Relaxed structures: Bi2Sb4Se6Te3

Sheets with different numbers of (001) layers were taken from layered Bi2Sb4Se6Te3, stacked as in the bulk. Indices refer to the conventional cell of the ordered crystal (C2/m). On the hexagonal axes of the simpler crystal in which Sb and Bi aren't told apart, (001) is of the type {0001}. Each sheet stands free in vacuum, and its atoms and in-plane lattice relaxed.

A sheet of Bi2Sb4Se6Te3 (C2/m), 1 layer, relaxed in PBE+D3(BJ) (VASP):
15
Lattice="10.9118 0.0007 0 -0.7771 4.0435 0 0 0 20.2221" pbc="T T F"
Se 5.955 1.144 6.466
Se 1.843 2.451 6.511
Se 8.961 3.819 6.525
Sb 1.121 0.215 8.039
Sb 8.202 1.576 8.031
Bi 4.294 2.922 8.009
Te 3.474 0.668 10.126
Te -0.389 2.022 10.111
Te 6.661 3.377 10.096
Bi 5.841 1.122 12.213
Sb 1.933 2.468 12.191
Sb 9.013 3.829 12.183
Se 1.173 0.225 13.697
Se 8.292 1.594 13.711
Se 4.18 2.9 13.756

A sheet of Bi2Sb4Se6Te3 (C2/m), 2 layers, relaxed in PBE+D3(BJ) (VASP):
30
Lattice="10.9449 0.0012 0 -0.7793 4.0549 0 0 0 29.81" pbc="T T F"
Se 5.981 1.15 6.439
Se 1.846 2.457 6.496
Se 8.994 3.831 6.503
Sb 1.131 0.217 8.015
Sb 8.235 1.583 7.998
Bi 4.32 2.933 7.975
Te 3.489 0.671 10.085
Te 10.546 2.027 10.089
Te 6.686 3.387 10.061
Sb 1.942 2.476 12.129
Bi 5.867 1.127 12.165
Sb 9.043 3.84 12.153
Se 1.19 0.229 13.646
Se 8.302 1.596 13.69
Se 4.198 2.909 13.701
Se -0.29 2.047 16.109
Se 6.551 3.361 16.12
Se 3.497 0.672 16.164
Bi 8.986 3.829 17.645
Sb 5.809 1.116 17.657
Sb 1.965 2.48 17.681
Te 1.198 0.23 19.725
Te 8.167 1.57 19.749
Te 4.306 2.93 19.721
Sb 3.555 0.683 21.795
Bi 10.532 2.024 21.835
Sb 6.617 3.374 21.812
Se 5.859 1.126 23.307
Se 2.062 2.499 23.314
Se 8.871 3.807 23.371
